Relaxed structures: Mg3Nd

In Mg3Nd, every Nd atom was replaced by Cd, Er or Lu. Each began in the structure of Mg3Nd, and the atoms and the lattice relaxed within its symmetry.

Mg3Nd (Fm-3m), spin-polarized, relaxed in SOGGA (VASP):
{"group": "Fm-3m", "cell": {"a": 7.362}, "sites": [["Mg", "4b", 0, 0, 0.5], ["Mg", "8c", 0.25, 0.25, 0.25], ["Nd", "4a", 0, 0, 0]]}

Mg3Nd (Fm-3m), spin-polarized, relaxed in LDA+U (VASP):
{"group": "Fm-3m", "cell": {"a": 7.393}, "sites": [["Mg", "4b", 0, 0, 0.5], ["Mg", "8c", 0.25, 0.25, 0.25], ["Nd", "4a", 0, 0, 0]]}

Mg3Cd (Fm-3m), unstable to distortion according to a learned potential, relaxed in PBEsol (our DFT code):
{"group": "Fm-3m", "cell": {"a": 6.983}, "sites": [["Cd", "4a", 0, 0, 0], ["Mg", "4b", 0, 0, 0.5], ["Mg", "8c", 0.25, 0.25, 0.25]]}

Mg3Cd (Fm-3m), unstable to distortion according to a learned potential, relaxed in SOGGA (VASP):
{"group": "Fm-3m", "cell": {"a": 6.971}, "sites": [["Cd", "4a", 0, 0, 0], ["Mg", "4b", 0, 0, 0.5], ["Mg", "8c", 0.25, 0.25, 0.25]]}

Mg3Cd (Fm-3m), unstable to distortion according to a learned potential, relaxed in r2SCAN (our DFT code):
{"group": "Fm-3m", "cell": {"a": 7.004}, "sites": [["Cd", "4a", 0, 0, 0], ["Mg", "4b", 0, 0, 0.5], ["Mg", "8c", 0.25, 0.25, 0.25]]}

Mg3Cd (Fm-3m), unstable to distortion according to a learned potential, relaxed in HSE06 (our DFT code):
{"group": "Fm-3m", "cell": {"a": 7.056}, "sites": [["Cd", "4a", 0, 0, 0], ["Mg", "4b", 0, 0, 0.5], ["Mg", "8c", 0.25, 0.25, 0.25]]}

Mg3Er (Fm-3m), spin-polarized, relaxed in PBEsol (our DFT code):
{"group": "Fm-3m", "cell": {"a": 7.296}, "sites": [["Er", "4a", 0, 0, 0], ["Mg", "4b", 0, 0, 0.5], ["Mg", "8c", 0.25, 0.25, 0.25]]}

Mg3Er (Fm-3m), spin-polarized, relaxed in SOGGA (VASP):
{"group": "Fm-3m", "cell": {"a": 7.287}, "sites": [["Er", "4a", 0, 0, 0], ["Mg", "4b", 0, 0, 0.5], ["Mg", "8c", 0.25, 0.25, 0.25]]}

Mg3Er (Fm-3m), spin-polarized, relaxed in r2SCAN (our DFT code):
{"group": "Fm-3m", "cell": {"a": 7.297}, "sites": [["Er", "4a", 0, 0, 0], ["Mg", "4b", 0, 0, 0.5], ["Mg", "8c", 0.25, 0.25, 0.25]]}

Mg3Er (Fm-3m), spin-polarized, relaxed in HSE06 (our DFT code) (doubtful):
{"group": "Fm-3m", "cell": {"a": 7.292}, "sites": [["Er", "4a", 0, 0, 0], ["Mg", "4b", 0, 0, 0.5], ["Mg", "8c", 0.25, 0.25, 0.25]]}

Mg3Lu (Fm-3m), relaxed in PBEsol (our DFT code):
{"group": "Fm-3m", "cell": {"a": 7.189}, "sites": [["Lu", "4a", 0, 0, 0], ["Mg", "4b", 0, 0, 0.5], ["Mg", "8c", 0.25, 0.25, 0.25]]}

Mg3Lu (Fm-3m), relaxed in SOGGA (VASP):
{"group": "Fm-3m", "cell": {"a": 7.187}, "sites": [["Lu", "4a", 0, 0, 0], ["Mg", "4b", 0, 0, 0.5], ["Mg", "8c", 0.25, 0.25, 0.25]]}

Mg3Lu (Fm-3m), relaxed in LDA+U (VASP):
{"group": "Fm-3m", "cell": {"a": 7.089}, "sites": [["Lu", "4a", 0, 0, 0], ["Mg", "4b", 0, 0, 0.5], ["Mg", "8c", 0.25, 0.25, 0.25]]}

Mg3Lu (Fm-3m), relaxed in r2SCAN (our DFT code):
{"group": "Fm-3m", "cell": {"a": 7.23}, "sites": [["Lu", "4a", 0, 0, 0], ["Mg", "4b", 0, 0, 0.5], ["Mg", "8c", 0.25, 0.25, 0.25]]}

Mg3Lu (Fm-3m), relaxed in HSE06 (our DFT code):
{"group": "Fm-3m", "cell": {"a": 7.274}, "sites": [["Lu", "4a", 0, 0, 0], ["Mg", "4b", 0, 0, 0.5], ["Mg", "8c", 0.25, 0.25, 0.25]]}

Mg3Cd (Fm-3m), held on the lattice of Mg3Nd, relaxed in PBEsol (our DFT code):
{"group": "Fm-3m", "cell": {"a": 7.374}, "sites": [["Cd", "4a", 0, 0, 0], ["Mg", "4b", 0, 0, 0.5], ["Mg", "8c", 0.25, 0.25, 0.25]]}

Mg3Cd (Fm-3m), held on the lattice of Mg3Nd, relaxed in SOGGA (VASP):
{"group": "Fm-3m", "cell": {"a": 7.362}, "sites": [["Cd", "4a", 0, 0, 0], ["Mg", "4b", 0, 0, 0.5], ["Mg", "8c", 0.25, 0.25, 0.25]]}

Mg3Cd (Fm-3m), held on the lattice of Mg3Nd, relaxed in r2SCAN (our DFT code):
{"group": "Fm-3m", "cell": {"a": 7.492}, "sites": [["Cd", "4a", 0, 0, 0], ["Mg", "4b", 0, 0, 0.5], ["Mg", "8c", 0.25, 0.25, 0.25]]}

Mg3Cd (Fm-3m), held on the lattice of Mg3Nd, relaxed in HSE06 (our DFT code):
{"group": "Fm-3m", "cell": {"a": 7.576}, "sites": [["Cd", "4a", 0, 0, 0], ["Mg", "4b", 0, 0, 0.5], ["Mg", "8c", 0.25, 0.25, 0.25]]}
